La2IrRhB2N2 (P-4m2)

The starting structure is a calculated one from the Open Quantum Materials Database.

The geometry is from r2SCAN (our DFT code, 500 eV cutoff) under symmetry constraints. Values from PBEsol (our DFT code) and the machine-learned potential PET-OMAD-S follow a separate relaxation.

Computing times, on virtual CPUs of a shared AMD EPYC server
Method | k-points | One run
r2SCAN (our DFT code) | 9×9×5 | 59 s on 1 CPU
r2SCAN (VASP) | 9×9×5 | not given
PBEsol (our DFT code) | 9×9×5 | 35 s on 1 CPU
MGGAC (VASP) | 9×9×5 | not given
r2SCAN+SOC (our DFT code) | 9×9×5 | 3.5 min on 2 CPUs
HSE06 (our DFT code) | 9×9×5 | 96 s on 6 CPUs
PET-OMAD-S | n/a | under 1 s on 1 CPU
One run is the wall time to compute the 8-atom cell from scratch, at fixed geometry with those k-points, plus any analysis of its bands, orbitals and charges, which differs between methods.

The density of states is a broadened average over interpolated bands, and can be 20% or more from the value at the Fermi level itself.

The crystal is tetragonal, P-4m2 (No. 115), with a = 3.879 Å, c = 7.519 Å. Its sites are B 2g (1/2, 0, 0.144); N 2g (1/2, 0, 0.340); Rh 1a (0, 0, 0); La 2g (0, 1/2, 0.328); Ir 1b (1/2, 1/2, 0).

Formation energy (eV/atom): r2SCAN gives −1.250, PBEsol gives −1.175, PET-OMAD-S gives −1.049
Volume per atom (Å³): r2SCAN gives 14.14, PBEsol gives 13.81, PET-OMAD-S gives 13.93
Bulk modulus (GPa): PBEsol gives 190
Density of states at E_F (states/eV per atom): r2SCAN gives 0.20, PBEsol gives 0.23
Shear modulus (GPa): PBEsol gives 78
Debye temperature from elasticity (K): PBEsol gives 400
Highest phonon at Γ (cm⁻¹): PBEsol gives 943, PET-OMAD-S gives 980

It has no band gap in r2SCAN. It has none in HSE06 either.

At 0 K, PBEsol finds no imaginary vibration at the zone centre, though PET-OMAD-S finds it unstable against strain.